Relaxed structures: CdIn2S4

In CdIn2S4, a fraction x of the In atoms was replaced by Ga. Every composition used one cell of 14 atoms with 4 of these sites, and the atoms and the lattice relaxed.

Cd2In3GaS8 (C2), relaxed in PBEsol (GPAW):
{"group": "C2", "cell": {"a": 7.827, "b": 11.162, "c": 7.798, "beta": 90.15}, "sites": [["Cd", "2a", 0, 0.9945, 0], ["Cd", "2b", 0, 0.9946, 0.5], ["Ga", "2b", 0, 0.5044, 0.5], ["In", "2a", 0, 0.5078, 0], ["In", "4c", 0.2294, 0.7511, 0.7429], ["S", "4c", 0.0039, 0.3741, 0.7376], ["S", "4c", 0.0367, 0.8603, 0.2502], ["S", "4c", 0.2364, 0.6256, 0.4805], ["S", "4c", 0.248, 0.1382, 0.9844]]}

CdInGaS4 (Ama2), relaxed in PBEsol (GPAW):
{"group": "Ama2", "cell": {"a": 8.058, "b": 8.046, "c": 10.381}, "sites": [["Cd", "4a", 0, 0, 0.0136], ["Ga", "4b", 0.25, 0.2447, 0.2493], ["In", "4a", 0, 0, 0.4861], ["S", "4b", 0.25, 0.4943, 0.6523], ["S", "4b", 0.25, 0.4951, 0.1317], ["S", "8c", 0.0012, 0.2573, 0.3585]]}

Cd2InGa3S8 (C2), relaxed in PBEsol (GPAW):
{"group": "C2", "cell": {"a": 7.878, "b": 10.479, "c": 7.88, "beta": 90.08}, "sites": [["Cd", "2a", 0, 0.99, 0], ["Cd", "2b", 0, 0.991, 0.5], ["Ga", "2b", 0, 0.5083, 0.5], ["Ga", "4c", 0.2361, 0.7508, 0.7436], ["In", "2a", 0, 0.512, 0], ["S", "4c", 0.0082, 0.3712, 0.2626], ["S", "4c", 0.0164, 0.8498, 0.2504], ["S", "4c", 0.2406, 0.6326, 0.4962], ["S", "4c", 0.2436, 0.145, 0.0005]]}

CdGa2S4 (Ama2), relaxed in PBEsol (GPAW):
{"group": "Ama2", "cell": {"a": 7.688, "b": 7.738, "c": 10.571}, "sites": [["Cd", "4a", 0, 0, 0.0069], ["Ga", "4a", 0, 0, 0.4909], ["Ga", "4b", 0.25, 0.2296, 0.2488], ["S", "4b", 0.25, 0.4739, 0.65], ["S", "4b", 0.25, 0.4888, 0.1243], ["S", "8c", 0.0049, 0.2587, 0.8645]]}
